Relaxed structures from a DFT study of interstitial K in Si3N4 (P31c)

They can include metastable forms and reference structures, such as a clean host or a free molecule. Learned potentials proposed many of the starting structures, and made any amorphous part.

A periodic cell (KN48Si36, charge +1), relaxed in r2SCAN:
85
Lattice="3.8763 -6.7139 5.6197 -7.7525 0 5.6197 -3.8763 -6.7139 -5.6197" pbc="T T T"
N -3.892 -6.713 -3.981
N -2.673 -8.874 -2.62
N -6.33 -6.72 -2.589
N -2.606 -4.614 -2.599
N -1.68 -11.094 -1.29
N -5.038 -9.338 -1.291
N -8.781 -6.411 -1.291
N -1.017 -6.431 -1.289
N -5.555 -4.413 -1.278
N -1.159 -2.606 -1.278
Si -3.562 -8.428 -1.181
N -3.87 -6.727 -1.173
Si -5.501 -6.147 -1.178
Si -2.556 -5.603 -1.169
Si -1.371 -10.003 0.038
Si -6.167 -9.611 -0.008
Si -7.981 -7.252 -0.007
Si -0.225 -7.246 0.038
Si -5.226 -3.276 -0.01
Si -2.308 -2.89 -0.011
N -2.64 -8.836 0.214
N -6.333 -6.739 0.209
N -2.66 -4.581 0.209
N -1.156 -10.83 1.545
N -5.523 -9.028 1.524
N -8.806 -6.985 1.525
N -1.05 -7.018 1.545
N -5.033 -4.092 1.522
N -1.697 -2.314 1.521
Si 0.322 -11.735 1.642
Si -10.346 -7.83 1.619
Si -2.572 -7.846 1.642
Si -5.485 -7.272 1.619
N -3.868 -6.707 1.638
Si -3.56 -5.006 1.632
Si -1.643 -0.582 1.632
N -3.842 -11.227 2.48
N -0.05 -4.493 2.48
N -7.743 -4.43 2.481
Si -4.089 -12.909 2.8
Si -2.289 -10.552 2.819
Si -5.151 -10.182 2.789
Si -0.243 -6.175 2.819
Si -7.993 -6.085 2.79
Si 1.508 -3.879 2.789
Si -6.163 -3.801 2.8
Si -9.104 -3.422 2.819
Si -1.384 -3.439 2.8
K -7.755 -8.954 2.95
N -6.488 -11.306 3.001
N -2.695 -8.87 3.021
N -6.351 -6.681 3
N 1.417 -6.666 3.021
N -2.657 -4.592 3.03
N -6.527 -2.123 3.031
N -5.063 -9.337 4.33
N -1.045 -6.417 4.342
N -5.569 -4.401 4.329
Si -6.431 -12.301 4.44
N -3.892 -6.719 4.447
Si -5.519 -6.134 4.44
Si -2.574 -5.596 4.441
Si -7.437 -1.691 4.442
Si -3.576 -8.419 4.451
Si 2.248 -6.128 4.452
N -0.002 -8.954 5.29
N -7.755 -8.955 5.419
N -3.878 -2.24 5.37
Si -0.225 -7.269 5.61
Si -5.24 -3.288 5.612
Si -6.163 -9.615 5.658
N -6.539 -11.297 5.834
N -2.638 -8.839 5.828
N -6.334 -6.729 5.834
N 1.415 -6.728 5.829
N -2.669 -4.581 5.829
N -6.509 -2.116 5.828
N -1.03 -7.029 7.141
N -5.058 -4.135 7.144
N -5.554 -9.015 7.165
Si -3.557 -5.047 7.239
Si -2.557 -7.847 7.252
Si -5.51 -7.283 7.262
N -3.876 -6.729 7.259
N -3.874 -6.702 10.067

A periodic cell (KN48Si36, charge -1), relaxed in r2SCAN:
85
Lattice="3.8763 -6.7139 5.6197 -7.7525 0 5.6197 -3.8763 -6.7139 -5.6197" pbc="T T T"
N -3.91 -6.69 -3.986
N -2.696 -8.851 -2.621
N -6.364 -6.692 -2.602
N -2.608 -4.652 -2.533
N -1.675 -11.083 -1.294
N -5.104 -9.33 -1.312
N -8.795 -6.363 -1.293
N -5.597 -4.362 -1.289
N -1.17 -2.586 -1.282
Si -3.615 -8.453 -1.17
N -3.924 -6.759 -1.205
Si -5.507 -6.105 -1.208
Si -2.434 -5.871 -0.865
Si -6.206 -9.588 -0.015
Si -7.993 -7.225 -0.034
Si -5.253 -3.228 -0.03
Si -2.329 -2.88 -0.024
Si -1.423 -10.005 0.057
Si -0.42 -7.18 0.066
N -2.803 -9.015 0.24
N -6.35 -6.706 0.178
N -2.674 -4.538 0.25
Si -2.5 -7.665 1.376
N -5.572 -8.992 1.508
N -8.817 -6.952 1.482
N -5.051 -4.013 1.521
N -1.716 -2.293 1.517
N -1.173 -10.822 1.565
Si -10.362 -7.792 1.62
Si -5.476 -7.235 1.583
N -3.895 -6.637 1.629
Si -3.599 -4.949 1.643
Si -1.653 -0.559 1.638
Si 0.324 -11.703 1.714
N -0.873 -7.18 1.777
N -7.757 -4.34 2.377
N -3.874 -11.182 2.486
N -0.068 -4.484 2.506
Si -7.963 -5.996 2.687
Si -4.111 -12.857 2.799
Si -2.325 -10.452 2.798
Si -5.174 -10.128 2.787
Si 1.491 -3.859 2.802
Si -6.196 -3.746 2.784
Si -9.176 -3.433 2.827
Si -1.415 -3.432 2.791
N -2.763 -8.785 2.94
N -6.33 -6.603 2.93
Si -0.213 -6.172 2.909
N -6.517 -11.272 3.005
K -7.775 -8.87 2.983
N -2.698 -4.559 3.049
N -6.537 -2.067 3.028
N 1.457 -6.607 3.051
N -8.612 -6.328 4.213
N -5.114 -9.281 4.33
N -5.63 -4.363 4.325
Si -3.596 -8.365 4.385
N -3.936 -6.67 4.449
N -1.05 -6.331 4.418
Si -5.585 -6.112 4.436
Si -7.458 -1.662 4.436
Si -6.443 -12.251 4.461
Si 2.264 -6.098 4.47
Si -2.609 -5.567 4.452
N -0.019 -8.908 5.287
N -3.916 -2.216 5.342
N -7.85 -8.921 5.415
Si -0.238 -7.23 5.637
Si -5.279 -3.259 5.608
Si -6.247 -9.548 5.665
N -6.574 -11.252 5.85
N -2.662 -8.78 5.795
N -6.401 -6.718 5.823
N 1.409 -6.7 5.837
N -2.72 -4.549 5.837
N -6.541 -2.089 5.831
N -5.085 -4.094 7.145
N -5.626 -8.985 7.183
Si -2.593 -7.807 7.234
Si -5.57 -7.254 7.248
N -1.054 -6.998 7.158
Si -3.592 -5.016 7.249
N -3.916 -6.698 7.254
N -3.868 -6.673 10.081

A periodic cell (KN48Si36, atomic moments summing to 0.4 μB), relaxed in r2SCAN:
85
Lattice="3.8763 -6.7139 5.6197 -7.7525 0 5.6197 -3.8763 -6.7139 -5.6197" pbc="T T T"
N -3.915 -6.687 -3.989
N -2.695 -8.842 -2.617
N -6.375 -6.684 -2.606
N -2.613 -4.653 -2.532
N -1.683 -11.075 -1.292
N -5.081 -9.32 -1.298
N -8.803 -6.371 -1.293
N -0.934 -6.377 -1.342
N -5.601 -4.366 -1.286
N -1.179 -2.58 -1.276
Si -3.603 -8.413 -1.173
N -3.942 -6.729 -1.219
Si -5.535 -6.106 -1.203
Si -2.521 -5.726 -1.014
Si -6.198 -9.585 -0.012
Si -8.002 -7.223 -0.021
Si -0.288 -7.206 0.042
Si -5.251 -3.236 -0.02
Si -2.335 -2.86 -0.012
Si -1.405 -9.994 0.052
N -2.727 -8.915 0.225
N -6.36 -6.701 0.19
N -2.683 -4.528 0.233
N -5.56 -8.996 1.516
Si -2.568 -7.745 1.521
N -8.825 -6.953 1.504
N -5.055 -4.035 1.522
N -1.722 -2.283 1.523
N -1.165 -10.807 1.564
Si -10.368 -7.796 1.62
Si -5.497 -7.237 1.594
N -0.983 -7.041 1.62
N -3.904 -6.653 1.638
Si -3.589 -4.961 1.633
Si -1.663 -0.552 1.636
Si 0.318 -11.71 1.695
N -7.763 -4.376 2.436
N -3.872 -11.178 2.481
N -0.067 -4.468 2.497
Si -7.981 -6.033 2.741
Si -4.121 -12.859 2.794
Si -2.319 -10.479 2.805
Si -5.181 -10.139 2.79
Si -6.192 -3.761 2.794
Si 1.488 -3.848 2.799
Si -9.156 -3.428 2.84
Si -1.411 -3.416 2.796
Si -0.235 -6.154 2.855
N -6.518 -11.275 3.007
K -7.778 -8.898 2.971
N -2.729 -8.793 2.967
N -6.345 -6.633 2.966
N 1.426 -6.628 3.033
N -2.69 -4.556 3.039
N -6.542 -2.081 3.027
N -5.092 -9.296 4.334
N -5.61 -4.369 4.329
Si -3.59 -8.374 4.414
N -3.919 -6.678 4.445
N -1.058 -6.358 4.369
Si -5.553 -6.109 4.433
Si -2.599 -5.563 4.442
Si -7.461 -1.664 4.437
Si -6.451 -12.264 4.456
Si 2.244 -6.1 4.459
N -0.027 -8.908 5.286
N -7.803 -8.929 5.422
N -3.909 -2.214 5.358
Si -0.245 -7.228 5.619
Si -5.272 -3.259 5.611
Si -6.207 -9.577 5.667
N -2.664 -8.795 5.81
N -6.357 -6.721 5.827
N 1.399 -6.696 5.831
N -2.706 -4.553 5.834
N -6.538 -2.088 5.829
N -6.56 -11.267 5.855
N -1.06 -6.988 7.142
N -5.085 -4.102 7.145
N -5.603 -9.001 7.187
Si -2.585 -7.812 7.241
Si -3.587 -5.018 7.245
Si -5.542 -7.267 7.26
N -3.906 -6.701 7.257
N -3.883 -6.675 10.073

A periodic cell (KN48Si36, charge -1), relaxed in r2SCAN:
85
Lattice="3.8763 -6.7139 5.6197 -7.7525 0 5.6197 -3.8763 -6.7139 -5.6197" pbc="T T T"
N -3.79 -6.656 -4.018
Si -5.168 -7.56 -3.391
N -2.49 -8.787 -2.617
N -2.663 -4.511 -2.622
N -6.345 -6.604 -2.537
Si -3.794 -8.279 -1.495
N -1.682 -11.084 -1.272
N -8.784 -6.341 -1.303
N -1.07 -6.349 -1.308
N -5.64 -4.284 -1.286
N -1.195 -2.511 -1.294
Si -2.618 -5.502 -1.199
N -5.006 -9.519 -1.136
N -3.925 -6.555 -1.103
Si -5.546 -5.996 -1.133
Si -1.44 -9.904 -0.035
Si -0.288 -7.28 -0.04
Si -7.952 -7.18 -0.036
Si -5.284 -3.181 -0.016
Si -2.407 -2.704 -0.02
Si -6.176 -9.604 0.052
N -2.671 -8.694 0.098
N -6.343 -6.628 0.24
N -2.701 -4.459 0.171
K -0.038 -4.392 0.155
N -1.183 -10.728 1.508
N -8.739 -6.942 1.489
N -1.054 -6.934 1.504
N -5.058 -4.013 1.509
N -1.763 -2.373 1.539
Si 0.284 -11.674 1.601
N -5.616 -8.963 1.564
Si -10.24 -7.778 1.612
Si -2.612 -7.776 1.551
Si -5.523 -7.229 1.633
N -3.909 -6.635 1.637
Si -3.579 -4.938 1.604
N -3.907 -11.128 2.464
N -7.772 -4.398 2.543
N 0.002 -4.425 2.595
Si -4.083 -12.825 2.774
Si -2.336 -10.464 2.769
Si -5.255 -10.105 2.806
Si -7.989 -6.102 2.789
Si -0.242 -6.13 2.844
Si -6.184 -3.749 2.792
Si -9.143 -3.356 2.796
Si 1.596 -3.759 2.851
Si -1.391 -3.418 2.882
N -6.542 -11.255 3.014
N -2.711 -8.776 2.973
N -6.349 -6.622 3.017
N 1.401 -6.649 3.012
N -2.668 -4.585 3.016
N -6.557 -2.068 3.008
N -5.059 -9.284 4.329
N -5.542 -4.34 4.321
Si -6.447 -12.246 4.438
Si -3.587 -8.367 4.417
N -3.904 -6.676 4.449
N -1.07 -6.357 4.351
Si -5.51 -6.097 4.427
Si -2.592 -5.553 4.448
Si -7.448 -1.596 4.422
Si 2.205 -6.115 4.503
N -7.776 -8.932 5.275
N -0.095 -8.857 5.255
N -3.834 -2.162 5.295
Si -6.203 -9.562 5.6
Si -0.193 -7.164 5.633
Si -5.156 -3.197 5.592
N -6.531 -11.239 5.824
N -2.698 -8.771 5.832
N 1.425 -6.757 5.829
N -6.379 -6.689 5.8
N -2.759 -4.553 5.843
N -6.476 -2.056 5.784
N -5.596 -8.969 7.126
N -1.059 -6.955 7.144
N -5.084 -4.066 7.12
Si -2.585 -7.768 7.238
Si -5.551 -7.239 7.246
N -3.921 -6.673 7.257
Si -3.614 -4.982 7.27
N -3.884 -6.639 10.047

A periodic cell (KN96Si72, charge +1), relaxed in r2SCAN:
169
Lattice="0 13.4278 0 11.6288 6.7139 0 -3.8763 6.7139 -11.2395" pbc="T T T"
Si -2.282 10.525 -11.183
Si 3.654 12.877 -11.238
Si -1.352 16.872 -11.236
Si 6.378 16.856 -11.184
Si 1.569 17.25 -11.236
Si -0.219 19.591 -11.237
Si 7.531 19.618 -11.184
Si 2.526 23.582 -11.237
Si 5.447 23.967 -11.238
N -2.669 8.845 -11.017
N 1.239 11.31 -11.023
N -2.45 13.409 -11.017
N 5.298 13.414 -11.023
N 1.205 15.563 -11.02
N -2.631 18.031 -11.02
N 5.117 18.031 -11.017
N 1.424 20.119 -11.02
N 5.09 22.274 -11.023
N 2.72 9.336 -9.707
N -1.656 11.118 -9.684
N 2.848 13.118 -9.707
N -1.162 16.048 -9.707
N 6.579 16.017 -9.685
N 2.188 17.826 -9.707
N -1.028 19.839 -9.707
N 6.704 19.863 -9.685
N 6.059 24.544 -9.707
Si 1.317 12.304 -9.595
Si 6.119 12.85 -9.595
Si -1.622 12.855 -9.586
N 0.004 13.431 -9.592
N 7.752 13.423 -9.591
Si 0.312 15.132 -9.596
Si 8.066 15.119 -9.586
Si -2.557 19.02 -9.596
Si 5.183 19.025 -9.586
Si 2.243 19.561 -9.596
N 3.871 20.145 -9.592
Si 4.191 21.845 -9.595
N 0.005 8.95 -8.737
N 3.87 15.663 -8.737
N 7.752 22.387 -8.737
Si -0.219 7.264 -8.432
Si 1.576 9.607 -8.43
Si -1.34 9.983 -8.411
Si 3.655 13.973 -8.43
Si -2.305 16.322 -8.431
Si 5.438 16.311 -8.411
Si 2.522 16.7 -8.432
Si 7.529 20.705 -8.412
Si 6.397 23.418 -8.43
N -2.628 8.828 -8.209
N 1.208 11.293 -8.208
N 5.299 13.45 -8.208
N -2.456 13.453 -8.209
N 1.24 15.547 -8.21
N -2.662 18.009 -8.21
N 5.082 18.003 -8.209
N 1.421 20.158 -8.21
N 5.121 22.256 -8.208
N -1.029 7.015 -6.9
N 2.19 9.027 -6.899
N -1.156 10.807 -6.886
N 6.592 10.812 -6.899
N 2.845 13.732 -6.899
N -1.685 15.744 -6.899
N 6.06 15.74 -6.886
N 2.713 17.526 -6.9
N 6.724 20.452 -6.886
Si 2.248 7.296 -6.796
Si 0.316 11.725 -6.782
Si 8.062 11.728 -6.795
N -0.001 13.427 -6.781
N 7.751 13.429 -6.781
Si -1.63 14.007 -6.786
Si 6.119 14.006 -6.782
Si 1.317 14.547 -6.796
Si 9.067 14.55 -6.786
Si 4.19 18.442 -6.786
N 3.877 20.143 -6.782
Si 5.193 21.268 -6.782
N 3.876 11.19 -5.935
N 0 17.904 -5.858
N 7.752 17.904 -5.939
Si -0.225 6.181 -5.622
Si 2.527 10.154 -5.625
Si 5.447 10.54 -5.625
Si 3.653 12.876 -5.625
Si -1.364 16.858 -5.621
Si 6.404 16.87 -5.618
Si 1.588 17.246 -5.621
Si 9.321 17.253 -5.618
Si 7.531 19.589 -5.619
N 1.424 6.695 -5.404
N 5.085 8.854 -5.398
N 1.248 11.311 -5.398
N 8.995 11.314 -5.404
N 5.294 13.406 -5.398
N 1.209 15.561 -5.404
N 8.966 15.564 -5.401
N 5.118 18.023 -5.401
N 9.172 20.126 -5.401
N -1.181 2.584 -4.086
N -1.049 6.446 -4.087
N 2.717 9.337 -4.088
N 6.06 11.114 -4.089
N 2.85 13.12 -4.089
N 6.61 16.061 -4.081
N 2.23 17.827 -4.087
N 9.919 17.837 -4.081
N 6.727 19.815 -4.081
Si 2.275 6.158 -3.996
N 3.89 6.722 -3.976
Si 4.192 8.425 -3.977
Si 1.323 12.299 -3.977
Si 9.034 12.32 -3.997
Si 6.113 12.847 -3.977
N -0.001 13.412 -3.976
N 7.738 13.437 -3.976
Si 0.319 15.093 -3.996
Si 8.072 15.135 -3.979
Si 5.194 19.012 -3.979
Si 9.99 19.566 -3.979
N 7.704 8.932 -3.13
N 0.005 9.005 -3.13
N 3.918 15.636 -3.129
Si 7.516 7.242 -2.804
Si -0.236 7.351 -2.823
Si 1.589 9.628 -2.807
Si 9.257 9.55 -2.823
Si 6.372 9.991 -2.807
Si 3.666 13.952 -2.807
Si 5.475 16.317 -2.803
Si 2.606 16.671 -2.822
Si 10.265 16.726 -2.804
K -0.001 4.477 -2.65
N 1.407 6.753 -2.615
N 5.101 8.834 -2.581
N 1.223 11.307 -2.581
N 8.953 11.272 -2.614
N 5.303 13.43 -2.582
N 1.267 15.546 -2.614
N 9.016 15.53 -2.592
N 5.064 17.997 -2.592
N 9.176 20.187 -2.592
N 2.692 4.089 -1.28
N 6.712 7.012 -1.275
N 2.181 9.031 -1.276
N 9.946 9.052 -1.28
N 6.593 10.802 -1.276
N 2.853 13.738 -1.276
N 10.618 13.716 -1.28
N 6.077 15.736 -1.275
N 10.467 17.538 -1.275
Si 4.181 5.014 -1.163
N 3.864 6.712 -1.167
Si 2.239 7.301 -1.17
Si 10.003 7.301 -1.163
Si 5.183 7.836 -1.163
Si 0.316 11.735 -1.163
Si 8.062 11.718 -1.17
N 0.003 13.44 -1.167
N 7.76 13.419 -1.167
Si 6.127 14 -1.163
Si 9.072 14.543 -1.163
Si 1.326 14.552 -1.169
N 3.876 11.19 -0.313
N 7.752 17.904 -0.314
N -0.001 4.476 -0.179

A periodic cell (KN96Si72, charge -1), relaxed in r2SCAN:
169
Lattice="0 13.4278 0 11.6288 6.7139 0 -3.8763 6.7139 -11.2395" pbc="T T T"
Si 3.712 12.918 -11.223
Si 1.615 17.246 -11.232
N -2.574 18.028 -11.064
N 5.058 22.308 -11.064
K 7.734 22.402 -11.07
N -2.64 8.845 -11.024
N 1.207 11.292 -11.002
N 5.315 13.347 -11.023
N -2.466 13.393 -11.043
N 1.208 15.566 -11.022
N 5.156 18.044 -11.037
N 1.455 20.132 -11.024
N 2.725 9.338 -9.707
N -1.685 11.115 -9.717
N 2.849 13.123 -9.705
N -1.166 16.02 -9.741
N 6.613 16.044 -9.702
N 2.203 17.829 -9.7
N -0.945 19.847 -9.738
N 6.748 19.855 -9.708
N 6.015 24.414 -9.686
Si 1.329 12.306 -9.597
Si -1.628 12.842 -9.602
N 0 13.422 -9.598
N 7.873 13.415 -9.626
Si 0.32 15.118 -9.6
Si 8.083 15.104 -9.605
Si -2.449 19.017 -9.614
Si 5.203 19.026 -9.601
Si 2.263 19.566 -9.599
N 3.89 20.145 -9.611
Si 4.2 21.85 -9.614
Si 6.503 12.512 -8.976
N 3.885 15.663 -8.756
N 0.014 8.967 -8.748
N 7.792 22.372 -8.615
Si 3.704 13.962 -8.45
Si -0.199 7.279 -8.438
Si 1.585 9.609 -8.427
Si -1.346 9.993 -8.432
Si -2.237 16.339 -8.386
Si 5.456 16.313 -8.438
Si 2.536 16.689 -8.431
Si 7.548 20.672 -8.373
Si 6.383 23.373 -8.336
N -2.626 8.851 -8.214
N 1.225 11.295 -8.207
N -2.439 13.427 -8.203
N 1.247 15.541 -8.217
N -2.462 18.013 -8.222
N 5.086 18.008 -8.223
N 1.441 20.174 -8.217
N 5.125 22.186 -8.208
N 5.323 13.481 -8.14
Si 7.853 11.804 -7.097
N -1.015 7.047 -6.915
N 2.194 9.027 -6.893
N -1.151 10.819 -6.9
N 2.867 13.731 -6.908
N -1.632 15.724 -6.889
N 6.033 15.794 -6.875
N 2.72 17.508 -6.899
N 6.714 20.419 -6.87
Si 2.244 7.291 -6.783
Si 0.327 11.725 -6.79
N 0.019 13.421 -6.787
Si -1.607 14.002 -6.78
Si 1.336 14.545 -6.791
Si 9.079 14.576 -6.781
Si 4.189 18.427 -6.789
N 3.863 20.119 -6.775
Si 5.179 21.235 -6.764
N 6.613 10.577 -6.743
N 7.744 13.533 -6.696
Si 6.113 14.075 -6.719
N 3.889 11.179 -5.9
N -0.005 17.905 -5.942
N 7.764 17.914 -5.915
Si -0.243 6.158 -5.64
Si 2.532 10.152 -5.614
Si 3.666 12.875 -5.623
Si -1.412 16.921 -5.645
Si 6.404 16.896 -5.607
Si 1.558 17.245 -5.632
Si 9.34 17.267 -5.614
Si 7.539 19.594 -5.593
Si 5.442 10.477 -5.548
N 8.95 11.366 -5.511
N 1.409 6.692 -5.406
N 5.026 8.802 -5.37
N 1.249 11.308 -5.4
N 5.288 13.428 -5.358
N 1.221 15.559 -5.407
N 8.998 15.588 -5.387
N 5.122 18.043 -5.394
N 9.183 20.121 -5.403
N -1.17 2.64 -4.11
N -1.048 6.413 -4.108
N 2.695 9.323 -4.08
Si 9.033 12.283 -4.065
N 2.846 13.122 -4.093
N 6.601 16.056 -4.087
N 2.18 17.821 -4.099
N 9.957 17.844 -4.085
N 6.723 19.836 -4.07
Si 2.228 6.121 -3.989
N 6.029 11.108 -4.034
Si 1.315 12.314 -3.986
Si 6.12 12.841 -3.962
N 0.005 13.44 -3.986
N 7.74 13.434 -3.957
Si 0.3 15.147 -3.993
Si 8.072 15.127 -3.993
Si 5.19 19.025 -3.966
Si 10.005 19.583 -3.97
N 3.855 6.697 -3.95
Si 4.16 8.395 -3.947
N 7.746 8.945 -3.125
N 3.88 15.669 -3.134
N -0.012 8.951 -3.049
Si -0.246 7.242 -2.824
Si 7.539 7.261 -2.792
Si 1.569 9.614 -2.81
Si 9.324 9.599 -2.821
Si 6.404 9.974 -2.791
Si 3.657 13.982 -2.825
Si 5.452 16.318 -2.814
Si 2.524 16.699 -2.824
Si 10.262 16.725 -2.802
N 1.406 6.725 -2.599
N 5.108 8.826 -2.578
N 1.198 11.298 -2.599
N 8.957 11.293 -2.632
N 5.294 13.449 -2.582
N 1.244 15.549 -2.604
N 8.994 15.551 -2.6
N 5.088 18.002 -2.587
N 9.183 20.179 -2.603
N 2.717 4.097 -1.292
N 6.718 7.023 -1.272
N 2.224 9.021 -1.288
N 9.933 9.022 -1.284
N 6.628 10.788 -1.262
N 2.857 13.741 -1.291
N 10.578 13.702 -1.278
N 6.056 15.739 -1.28
N 10.452 17.564 -1.271
Si 4.193 5.002 -1.164
N 3.884 6.704 -1.159
Si 2.265 7.266 -1.193
Si 5.204 7.829 -1.163
Si 8.093 11.72 -1.194
Si 0.316 11.779 -1.178
N 7.748 13.416 -1.177
N 0.003 13.454 -1.184
Si 6.129 14.009 -1.177
Si 9.032 14.549 -1.192
Si 1.318 14.557 -1.177
Si 9.965 7.266 -1.109
N 0.01 4.432 -0.326
N 3.937 11.21 -0.341
N 7.677 17.927 -0.348
Si 1.591 3.804 -0.006
Si 10.276 10.12 -0.003
Si 2.617 10.175 -0.028
Si 11.394 12.799 -0.015
Si 3.7 12.902 -0.028
Si 6.374 16.87 0
Si 9.239 17.362 -0.004

A periodic cell (KN48Si36, charge +1), relaxed in HSE06:
85
Lattice="3.8763 -6.7139 5.6197 -7.7525 0 5.6197 -3.8763 -6.7139 -5.6197" pbc="T T T"
N -3.892 -6.713 -3.982
N -2.676 -8.878 -2.622
N -6.331 -6.716 -2.591
N -2.601 -4.615 -2.601
N -1.677 -11.095 -1.29
N -5.039 -9.336 -1.29
N -8.783 -6.412 -1.29
N -1.019 -6.433 -1.289
N -5.552 -4.414 -1.278
N -1.159 -2.604 -1.277
Si -3.561 -8.428 -1.181
N -3.87 -6.727 -1.174
Si -5.502 -6.148 -1.178
Si -2.556 -5.602 -1.169
Si -1.368 -10.005 0.039
Si -6.167 -9.607 -0.006
Si -7.984 -7.254 -0.006
Si -0.229 -7.247 0.039
Si -5.223 -3.278 -0.009
Si -2.308 -2.886 -0.009
N -2.635 -8.835 0.212
N -6.334 -6.743 0.207
N -2.663 -4.577 0.207
N -1.156 -10.833 1.546
N -5.521 -9.028 1.524
N -8.808 -6.984 1.525
N -1.052 -7.017 1.545
N -5.034 -4.095 1.522
N -1.695 -2.313 1.522
Si 0.323 -11.734 1.641
Si -10.346 -7.831 1.618
Si -2.573 -7.847 1.641
Si -5.485 -7.272 1.618
N -3.868 -6.706 1.637
Si -3.56 -5.006 1.631
Si -1.644 -0.581 1.631
N -3.843 -11.227 2.485
N -0.05 -4.493 2.485
N -7.743 -4.43 2.485
Si -4.092 -12.907 2.801
Si -2.289 -10.556 2.82
Si -5.148 -10.181 2.791
Si -0.246 -6.173 2.82
Si -7.996 -6.083 2.791
Si 1.507 -3.883 2.79
Si -6.163 -3.805 2.801
Si -9.101 -3.42 2.82
Si -1.381 -3.437 2.801
K -7.755 -8.954 2.95
N -6.484 -11.307 2.999
N -2.698 -8.873 3.019
N -6.352 -6.677 2.998
N 1.415 -6.661 3.019
N -2.652 -4.593 3.029
N -6.53 -2.126 3.029
N -5.064 -9.335 4.331
N -1.047 -6.418 4.342
N -5.566 -4.402 4.33
Si -6.431 -12.3 4.439
N -3.892 -6.719 4.446
Si -5.52 -6.135 4.439
Si -2.575 -5.595 4.441
Si -7.436 -1.692 4.441
Si -3.575 -8.419 4.45
Si 2.247 -6.128 4.451
N -0.002 -8.954 5.294
N -7.755 -8.955 5.424
N -3.878 -2.24 5.375
Si -0.228 -7.271 5.611
Si -5.236 -3.289 5.613
Si -6.163 -9.612 5.659
N -6.541 -11.294 5.832
N -2.634 -8.838 5.826
N -6.335 -6.733 5.832
N 1.413 -6.733 5.827
N -2.672 -4.578 5.827
N -6.504 -2.115 5.825
N -1.032 -7.028 7.142
N -5.059 -4.137 7.144
N -5.551 -9.015 7.165
Si -3.556 -5.046 7.238
Si -2.557 -7.848 7.251
Si -5.511 -7.282 7.261
N -3.876 -6.729 7.258
N -3.874 -6.702 10.066

A periodic cell (KN48Si36, charge -1), relaxed in HSE06:
85
Lattice="3.8763 -6.7139 5.6197 -7.7525 0 5.6197 -3.8763 -6.7139 -5.6197" pbc="T T T"
N -3.784 -6.655 -4.018
Si -5.15 -7.558 -3.367
N -2.501 -8.791 -2.621
N -2.657 -4.507 -2.626
N -6.342 -6.596 -2.541
Si -3.798 -8.271 -1.503
N -1.678 -11.087 -1.272
N -8.787 -6.348 -1.308
N -1.07 -6.343 -1.306
N -5.634 -4.281 -1.289
N -1.192 -2.509 -1.289
Si -2.616 -5.493 -1.198
N -5.014 -9.51 -1.149
N -3.922 -6.549 -1.1
Si -5.545 -5.993 -1.133
Si -1.442 -9.902 -0.035
Si -0.297 -7.282 -0.038
Si -7.954 -7.184 -0.039
Si -5.28 -3.183 -0.014
Si -2.401 -2.695 -0.011
Si -6.176 -9.603 0.05
N -2.67 -8.691 0.092
N -6.343 -6.636 0.236
N -2.699 -4.447 0.173
K -0.035 -4.392 0.152
N -1.184 -10.73 1.504
Si -2.612 -7.78 1.545
N -8.736 -6.943 1.489
N -1.057 -6.931 1.505
N -5.061 -4.021 1.508
N -1.75 -2.367 1.548
Si 0.285 -11.671 1.599
N -5.608 -8.963 1.561
Si -10.237 -7.779 1.611
Si -5.524 -7.229 1.633
N -3.909 -6.636 1.635
Si -3.579 -4.941 1.6
N -3.905 -11.129 2.469
N -7.773 -4.396 2.549
N 0.002 -4.431 2.601
Si -4.084 -12.824 2.772
Si -2.336 -10.467 2.766
Si -5.249 -10.104 2.806
Si -7.993 -6.096 2.791
Si -0.246 -6.135 2.846
Si -6.184 -3.755 2.794
Si -9.139 -3.35 2.8
Si 1.596 -3.762 2.855
Si -1.394 -3.432 2.881
N -6.534 -11.258 3.011
N -2.717 -8.78 2.967
N -6.352 -6.616 3.015
N 1.401 -6.638 3.01
N -2.668 -4.595 3.013
N -6.563 -2.074 3.005
N -5.059 -9.282 4.33
N -1.079 -6.37 4.348
N -5.544 -4.343 4.323
Si -6.447 -12.246 4.436
Si -3.584 -8.369 4.415
N -3.908 -6.678 4.448
Si -5.514 -6.1 4.428
Si -2.595 -5.559 4.448
Si -7.445 -1.596 4.423
Si 2.2 -6.118 4.507
N -7.779 -8.93 5.28
N -0.092 -8.859 5.271
N -3.833 -2.164 5.3
Si -6.205 -9.556 5.601
Si -0.193 -7.164 5.635
Si -5.152 -3.2 5.594
N -6.534 -11.234 5.82
N -2.692 -8.768 5.829
N 1.416 -6.756 5.824
N -6.387 -6.696 5.797
N -2.763 -4.551 5.839
N -6.468 -2.054 5.782
N -5.594 -8.965 7.127
N -1.062 -6.955 7.145
N -5.088 -4.068 7.12
Si -2.587 -7.769 7.238
Si -5.555 -7.234 7.245
N -3.923 -6.673 7.256
Si -3.615 -4.982 7.27
N -3.885 -6.639 10.048
